Relaxed structures: LuCuZnAs2

In LuCuZnAs2, every Zn atom was replaced by Mg, Cd or Hg. Each began in the structure of LuCuZnAs2, and the atoms and the lattice relaxed within its symmetry.

LuCuMgAs2 (P3m1), relaxed in PBEsol (VASP):
{"group": "P3m1", "cell": {"a": 4.09, "c": 6.735}, "sites": [["As", "1a", 0, 0, 0.2416], ["As", "1b", "1/3", "2/3", 0.7698], ["Cu", "1b", "1/3", "2/3", 0.3497], ["Lu", "1c", "2/3", "1/3", 0.0196], ["Mg", "1a", 0, 0, 0.6193]]}

LuCuCdAs2 (P3m1), relaxed in PBEsol (VASP):
{"group": "P3m1", "cell": {"a": 4.151, "c": 7.077}, "sites": [["As", "1a", 0, 0, 0.2734], ["As", "1b", "1/3", "2/3", 0.8146], ["Cd", "1a", 0, 0, 0.6406], ["Cu", "1b", "1/3", "2/3", 0.2451], ["Lu", "1c", "2/3", "1/3", 0.0263]]}

LuCuHgAs2 (P3m1), relaxed in PBEsol (VASP):
{"group": "P3m1", "cell": {"a": 4.193, "c": 7.008}, "sites": [["As", "1a", 0, 0, 0.2782], ["As", "1b", "1/3", "2/3", 0.8243], ["Cu", "1b", "1/3", "2/3", 0.2259], ["Hg", "1a", 0, 0, 0.6446], ["Lu", "1c", "2/3", "1/3", 0.0271]]}

LuCuCdAs2 (P3m1), held on the lattice of LuCuZnAs2, relaxed in r2SCAN (VASP):
{"group": "P3m1", "cell": {"a": 4.054, "c": 6.645}, "sites": [["As", "1a", 0, 0, 0.2372], ["As", "1b", "1/3", "2/3", 0.783], ["Cd", "1a", 0, 0, 0.6183], ["Cu", "1b", "1/3", "2/3", 0.3429], ["Lu", "1c", "2/3", "1/3", 0.0185]]}

LuCuCdAs2 (P3m1), held on the lattice of LuCuZnAs2, relaxed in PBEsol (VASP):
{"group": "P3m1", "cell": {"a": 4.027, "c": 6.569}, "sites": [["As", "1a", 0, 0, 0.2352], ["As", "1b", "1/3", "2/3", 0.7829], ["Cd", "1a", 0, 0, 0.6187], ["Cu", "1b", "1/3", "2/3", 0.3455], ["Lu", "1c", "2/3", "1/3", 0.0177]]}
